Cu2PtNi (Cmmm)

This crystal was modelled from Fe2PtNi (Cmmm; itself made from NiFe by substitution) by replacing Fe by Cu.

Method
VASP relaxed the cell in PBE, with PBE PAW potentials (Ni, Cu, Pt), a 500 eV cutoff, Gaussian smearing of 0.1 eV. That geometry also served for r2SCAN (VASP). A copy was also relaxed with the machine-learned potential PET-OMat-S.

Computing times, on virtual CPUs of a shared server
Method | k-points | One run
PBE (VASP) | 9×9×15 | 4.2 min on 1 CPU
r2SCAN (VASP) | 9×9×15 | 38 min on 4 CPUs
PET-OMat-S | n/a | 1.9 s on 1 CPU
One run is the wall time to compute the 4-atom cell from scratch, at fixed geometry with those k-points, plus any analysis of its bands, orbitals and charges, which differs between methods.

The plasma energy is the unscreened one, from the bands' slopes on the Fermi surface, which was sampled on a fine grid of its own, and not on the k-mesh. It is not the plasmon's energy, which is shifted by transitions between bands. Among metals that have been measured, Drude fits to optical data mostly come within 10% of such values for simple and noble metals. They are up to about 40% lower for transition metals and their compounds, and lower still for strongly correlated ones. The mean over directions is a root mean square. Spin-orbit coupling can matter with Pt: in tests on metals with 5d elements, it lowered the plasma energy by 5% typically and 17% at most. The spins were started parallel, and another order may lie lower.

Structure
Orthorhombic, Cmmm (No. 65), with a = 5.221 Å, b = 7.254 Å, c = 2.705 Å
Cu 4e (1/4, 1/4, 0)
Ni 2c (0, 1/2, 1/2)
Pt 2d (0, 0, 1/2)

Properties
Formation energy (eV/atom): PBE gives −0.031, PET-OMat-S gives −0.037
Spin moment per atom (μB): PBE gives 0.07, r2SCAN gives 0.21
Volume per atom (Å³): PBE gives 12.81, PET-OMat-S gives 12.67
Drude plasma energy (mean over directions), in eV: PBE gives 5.56

It has no band gap in PBE, and the states at the Fermi level are mainly Ni d, Cu d and Pt d. The force field EAM disagrees on the volume per atom, giving 11.73 Å³.

Stability
At 0 K, PET-OMat-S finds no imaginary vibration in a supercell of 64 atoms.